Pb2HfSe4 (I4/mmm)

This crystal was modelled from Ba2HfSe4 (I4/mmm) by replacing Ba by Pb.

Structure relaxed by HSE06 in the program VASP. Also run on that structure: SCAN (VASP). Relaxed separately: r2SCAN (VASP) and the machine-learned potential PET-MAD-S 1.6.

Computing times, on virtual CPUs of a shared Intel Xeon server
Method | k-points | One run
HSE06 (VASP) | 3×3×3 | 6.6 min on 8 CPUs
r2SCAN (VASP) | 7×7×7 | 4.1 min on 2 CPUs
SCAN (VASP) | 7×7×7 | 8.5 min on 1 CPU
SCAN+rVV10 (VASP) | 7×7×7 | 7.6 min on 2 CPUs
HSEsol (VASP) | 3×3×3 | 6.2 min on 6 CPUs
PET-MAD-S 1.6 | n/a | under 1 s on 1 CPU
One run is the wall time to compute the 7-atom cell from scratch, at fixed geometry with those k-points, plus any analysis of its bands, orbitals and charges, which differs between methods. Semilocal runs correct the energies, forces and stresses of HSE06 (VASP) and HSEsol (VASP) for a coarse k-mesh, and a single run's time leaves them out.

A machine-learned potential finds that this structure, once disturbed, distorts and gains at least 150 meV per atom. Spin-orbit coupling is left out of the properties listed below, though the crystal holds Pb. The HSE06 k-mesh is coarse, which can put its gap about 0.05 eV off.

data_Pb2HfSe4
_symmetry_space_group_name_H-M 'I4/mmm'
_symmetry_Int_Tables_number 139
_cell_length_a 5.119
_cell_length_b 5.119
_cell_length_c 15.349
_cell_angle_alpha 90
_cell_angle_beta 90
_cell_angle_gamma 90
loop_
_atom_site_label
_atom_site_fract_x
_atom_site_fract_y
_atom_site_fract_z
Se1 0 0.5 0
Se2 0 0 0.1728
Pb1 0 0 0.3584
Hf1 0 0 0

Hf has 6 Se at 2.56 to 2.65 Å.

At 0 K, PET-MAD-S 1.6 finds it unstable, with imaginary vibration at the zone centre (down to 82i cm⁻¹).

Property | Method and value
Band gap (eV) | HSE06 gives 0.87, r2SCAN gives 0.70, SCAN gives 0.65
Formation energy (eV/atom) | HSE06 gives −0.755, r2SCAN gives −0.809, PET-MAD-S 1.6 gives −0.802
Volume per atom (Å³) | HSE06 gives 28.73, r2SCAN gives 28.90, PET-MAD-S 1.6 gives 29.00

In HSE06 the gap is direct. PBEsol in the program VASP disagrees on the band gap, giving 0.17 eV. LDA in the program GPAW disagrees on the band gap, giving 0.26 eV.